Crystal record: MgNb2O6 (C2/m)

This crystal was derived from MgV2O6 (C2/m) by replacing V by Nb.

How was it computed?
r2SCAN: meta-GGA DFT (our DFT code), gave the structure
HSE06: hybrid DFT (our DFT code), relaxed for itself
PBEsol: plane-wave DFT (our DFT code), relaxed for itself

Computing times, on virtual CPUs of a shared AMD EPYC server
Method | k-points | One run
r2SCAN (our DFT code) | 8×8×4 | 40 s on 1 CPU
PBEsol (our DFT code) | 8×8×4 | 30 s on 1 CPU
mBJ (VASP) | 8×8×4 | not given
HSE06 (our DFT code) | 5×5×3 | 47 s on 1 CPU
HSE12s+SOC (our DFT code) | 5×5×3 | 2.1 min on 4 CPUs
One run is the wall time to compute the 9-atom cell from scratch, at fixed geometry with those k-points, plus any analysis of its bands, orbitals and charges, which differs between methods. Semilocal runs correct the energies, forces and stresses of HSE06 (our DFT code) and HSE12s+SOC (our DFT code) for a coarse k-mesh, and a single run's time leaves them out.

An atom moved by 0.9 Å as the cell relaxed, so its bonds may not be those that it was built with. The cell's proportions changed by 38% as it relaxed. A machine-learned potential finds that this structure, once disturbed, distorts and gains at least 6 meV per atom. The HSE06 k-mesh is coarse, which can put its gap about 0.05 eV off.

Where are the atoms?
The crystal is monoclinic (C2/m). Its primitive cell in POSCAR format:
MgNb2O6
1.0
4.9196 -1.8725 -0.0832
4.9196 1.8725 -0.0832
-2.7342 0 6.1001
O Mg Nb
6 1 2
Direct
0.0164 0.0164 0.7088
0.9836 0.9836 0.2912
0.3037 0.3037 0.4319
0.6963 0.6963 0.5681
0.348 0.348 0.9038
0.652 0.652 0.0962
0 0 0
0.1821 0.1821 0.6464
0.8179 0.8179 0.3536

What is known of its stability?
At 0 K, r2SCAN finds it unstable, with imaginary vibration at the zone centre (down to 91i cm⁻¹).

What does the calculation predict?
Band gap (eV): r2SCAN gives 4.39, HSE06 gives 5.61, PBEsol gives 3.91
Formation energy (eV/atom): r2SCAN gives −2.921, HSE06 gives −2.775, PBEsol gives −2.730
Volume per atom (Å³): r2SCAN gives 12.39, HSE06 gives 12.36, PBEsol gives 12.32
Bulk modulus (GPa): HSE06 gives 116, PBEsol gives 112

In r2SCAN the gap is nearly direct; the valence edge is mainly O p; the conduction edge is mainly Nb d. Local-orbital LDA+U in the program SIESTA has no result, as its relaxation didn't settle in 14 steps. r2SCAN+D3(BJ)-ATM in our DFT code has no result, as its relaxation didn't settle in 14 steps.